Computed properties of Ag2HgGeS4 (Pmn21)

Ag2HgGeS4 was derived from Cu2HgGeS4 (Pmn21) by replacing Cu by Ag.

HSE06: hybrid DFT (VASP), gave the structure
r2SCAN: meta-GGA DFT (VASP), relaxed for itself

Computing times, on virtual CPUs of a shared AMD EPYC server
Method | k-points | One run
HSE06 (VASP) | 2×2×2 | 6.9 min on 16 CPUs
r2SCAN (VASP) | 3×4×4 | 4.1 min on 12 CPUs
CAM-B3LYP (VASP) | 2×2×2 | 4.8 min on 16 CPUs
One run is the wall time to compute the 16-atom cell from scratch, at fixed geometry with those k-points, plus any analysis of its bands, orbitals and charges, which differs between methods. Semilocal runs correct the energies, forces and stresses of HSE06 (VASP) for a coarse k-mesh, and a single run's time leaves them out.

Spin-orbit coupling is left out of the properties listed below, though the crystal holds Hg. The formation energy's elemental references include the S8 molecule. The HSE06 k-mesh is coarse, which can put its gap about 0.1 eV off.

Method | Band gap (eV) | Formation energy (eV/atom) | Volume per atom (Å³)
HSE06 | 1.40 | −0.307 | 23.34
r2SCAN | 0.62 | −0.298 | 23.12

In HSE06 the gap is direct; the valence edge is mainly S p and Ag d. CAM-B3LYP typically makes a semiconductor's gap 2.5 eV too wide. The hybrid CAM-B3LYP in the program VASP disagrees on the band gap, giving 4.07 eV. PBEsol in the program GPAW disagrees on the band gap, giving 0.16 eV.

The measured lattice constant c is 6.5955 Å (Gagalovska et al., 2002), while HSE06 gives 6.675 Å. The measured lattice constant b is 6.8684 Å (Gagalovska et al., 2002), while HSE06 gives 7.136 Å. The measured lattice constant a is 8.0247 Å (Gagalovska et al., 2002), while HSE06 gives 7.839 Å. The measured volume per atom is 22.72 Å³ (Gagalovska et al., 2002), while HSE06 gives 23.34 Å³.

At 0 K, the machine-learned potential MACE-MPA-0+D3(BJ) finds no imaginary vibration in a supercell of 32 atoms.

data_Ag2HgGeS4
_symmetry_space_group_name_H-M 'Pmn21'
_symmetry_Int_Tables_number 31
_cell_length_a 7.839
_cell_length_b 7.136
_cell_length_c 6.675
_cell_angle_alpha 90
_cell_angle_beta 90
_cell_angle_gamma 90
loop_
_atom_site_label
_atom_site_fract_x
_atom_site_fract_y
_atom_site_fract_z
S1 0 0.621 0.8782
S2 0 0.3195 0.326
S3 0.2296 0.1734 0.8864
Ag1 0.256 0.1689 0.5063
Ge1 0 0.3296 0.9929
Hg1 0 0.6391 0.4921